Relaxed structures: As4P3Cl3

Biaxial strain was applied to As4P3Cl3 in the (001) plane. Positive strain is tensile. Indices refer to the conventional cell of the ordered crystal (Pc). The atoms and the rest of the lattice relaxed, so that the only stress is the imposed one.

As4P3Cl3 (Pc), +0.75% biaxial strain in the (001) plane, relaxed in PBE+D3(BJ) (VASP):
{"group": "Pc", "cell": {"a": 3.709, "b": 10.039, "c": 13.25, "beta": 102.67}, "sites": [["As", "2a", 0.0931, 0.2786, 0.0185], ["As", "2a", 0.1835, 0.0154, 0.7368], ["As", "2a", 0.7419, 0.497, 0.1973], ["As", "2a", 0.7976, 0.0449, 0.0025], ["Cl", "2a", 0.0431, 0.1308, 0.4367], ["Cl", "2a", 0.0529, 0.4212, 0.5751], ["Cl", "2a", 0.2565, 0.4343, 0.3246], ["P", "2a", 0.487, 0.1692, 0.8573], ["P", "2a", 0.6603, 0.1673, 0.7084], ["P", "2a", 0.6841, 0.2658, 0.1429]]}

As4P3Cl3 (Pc), +1.5% biaxial strain in the (001) plane, relaxed in PBE+D3(BJ) (VASP):
{"group": "Pc", "cell": {"a": 3.736, "b": 10.114, "c": 13.203, "beta": 102.89}, "sites": [["As", "2a", 0.0943, 0.2779, 0.0184], ["As", "2a", 0.1824, 0.0184, 0.7368], ["As", "2a", 0.7443, 0.4955, 0.1968], ["As", "2a", 0.7999, 0.0462, 0.0032], ["Cl", "2a", 0.0424, 0.128, 0.4368], ["Cl", "2a", 0.0488, 0.4226, 0.5744], ["Cl", "2a", 0.2546, 0.4346, 0.3246], ["P", "2a", 0.4886, 0.1704, 0.8578], ["P", "2a", 0.6586, 0.1686, 0.7083], ["P", "2a", 0.6861, 0.2658, 0.143]]}

As4P3Cl3 (Pc), +2.25% biaxial strain in the (001) plane, relaxed in PBE+D3(BJ) (VASP):
{"group": "Pc", "cell": {"a": 3.764, "b": 10.188, "c": 13.157, "beta": 103.08}, "sites": [["As", "2a", 0.0956, 0.2772, 0.0184], ["As", "2a", 0.1816, 0.0217, 0.7368], ["As", "2a", 0.7462, 0.494, 0.1963], ["As", "2a", 0.802, 0.0476, 0.0039], ["Cl", "2a", 0.0411, 0.1252, 0.4365], ["Cl", "2a", 0.045, 0.4241, 0.5737], ["Cl", "2a", 0.2526, 0.4349, 0.3246], ["P", "2a", 0.4905, 0.1717, 0.8583], ["P", "2a", 0.6573, 0.1701, 0.7082], ["P", "2a", 0.688, 0.2657, 0.1432]]}

As4P3Cl3 (Pc), +2.25% biaxial strain in the (001) plane, other dimensions held, relaxed in PBE+D3(BJ) (VASP):
{"group": "Pc", "cell": {"a": 3.764, "b": 10.188, "c": 13.319, "beta": 102.77}, "sites": [["As", "2a", 0.0953, 0.2754, 0.0185], ["As", "2a", 0.1848, 0.0211, 0.7379], ["As", "2a", 0.7415, 0.4922, 0.1944], ["As", "2a", 0.8028, 0.0454, 0.0035], ["Cl", "2a", 0.042, 0.4253, 0.5736], ["Cl", "2a", 0.0491, 0.1267, 0.438], ["Cl", "2a", 0.2439, 0.4335, 0.3215], ["P", "2a", 0.4928, 0.1691, 0.8595], ["P", "2a", 0.6622, 0.1703, 0.7114], ["P", "2a", 0.6855, 0.2638, 0.1417]]}
